Li2FeC2O6 (P21/c)

The starting structure is Materials Project mp-759605.

Method
VASP relaxed the atoms and the lattice in PBE+U, with PBE PAW potentials (Li_sv, C, O, Fe_pv), a 520 eV cutoff, Gaussian smearing of 0.05 eV, U = 5.3 eV on Fe d and 5×3×3 k-points along the computed cell's own vectors. r2SCAN was run once at that geometry, with no U, from the same starting spins. The spins are collinear and spin–orbit coupling is left out, so no moment has an orbital part. An atom's moment is the part within a sphere round it, so the atoms' moments needn't add up to the cell's. In a test, such moments on V to Ni lay typically 0.2 to 0.4 μB from measured ordered moments. In a test, a search of spin orders like the one below ended with antiparallel spins for three in four known antiferromagnets, and with parallel ones for seven in eight ferromagnets.

Computing times, on virtual CPUs of a shared server
Method | k-points | Work | Runs | Total CPU time
PBE+U (VASP) | 5×3×3 | 1 cell of 22 atoms, relaxed | 6 | 2.4 h
r2SCAN (VASP) | 5×3×3 | 1 cell of 22 atoms, fixed geometry | 1 | 45 min
A total includes any relaxation, mostly from another method's geometry, and further runs for band edges, spin states, other properties or references, whose cells and meshes can differ.

The PBE+U formation energy is against the pure elements, each relaxed by the same method but with no U on Fe. It includes the fitted corrections of Wang et al. (2021) that the Materials Project uses: −0.687 eV for each O and −2.256 eV for each Fe. In a test on known compounds, such values lay typically 0.05 eV per atom from measured enthalpies, and over 0.18 in one case of ten. It doesn't show whether the crystal is stable against other compounds.

Structure
The crystal is monoclinic (P21/c). Its 22-atom cell in extended XYZ format, in Å:
22
Lattice="5.2386 0 -0.0167 0 7.5284 0 -2.9843 0 7.4659" pbc="T T T"
Li -0.243 1.074 6.315
Li 1.005 4.838 4.867
Li 1.249 2.69 2.582
Li 2.497 6.454 1.134
C -1.659 5.939 5.856
C 2.421 2.175 5.326
C -0.167 5.354 2.123
C 3.913 1.589 1.593
O -1.078 6.844 6.606
O 1.687 1.366 6.014
O -0.924 5.13 5.168
O 1.84 3.08 4.576
O 2.291 5.899 5.845
O -1.528 2.134 5.337
O 3.783 5.394 2.112
O -0.036 1.63 1.604
O 0.414 4.449 2.873
O 3.179 2.398 2.281
O 0.568 6.163 1.435
O 3.332 0.684 0.843
Fe 0 0 0
Fe -1.492 3.764 3.733

Spin moments in μB, in the same order of atoms:
PBE+U: 0.00 0.00 0.00 0.00 0.00 0.00 0.00 0.00 0.02 0.02 −0.02 −0.02 0.02 −0.02 −0.02 0.02 −0.02 −0.02 0.02 0.02 3.75 −3.75
r2SCAN: 0.00 0.00 0.00 0.00 0.00 0.00 0.00 0.00 0.03 0.04 −0.04 −0.03 0.03 −0.03 −0.03 0.03 −0.03 −0.04 0.04 0.03 3.65 −3.65

Results
Property | Method and value
Net spin moment of the 22-atom cell | PBE+U gives 0.00 μB, r2SCAN gives 0.00 μB
Formation energy | PBE+U gives −2.026 eV/atom
Volume | PBE+U gives 13.37 Å³ per atom

In PBE+U the state given has antiparallel spins that cancel, and a gap at the computed k-points. Its spins started with sizes of 5 μB on Fe. The crystal was first relaxed from a start with parallel spins, and one other pattern of signs was then tried at that geometry. That lay 2 meV per atom of Fe below the first state, so it was relaxed in its turn and is the one given. The first had parallel spins, with a net moment of 8.00 μB for this cell. So small a difference leaves the true order open. The relaxation kept the symmetry of the atoms and their starting spins. Any distortions of under 0.02 Å were then averaged out.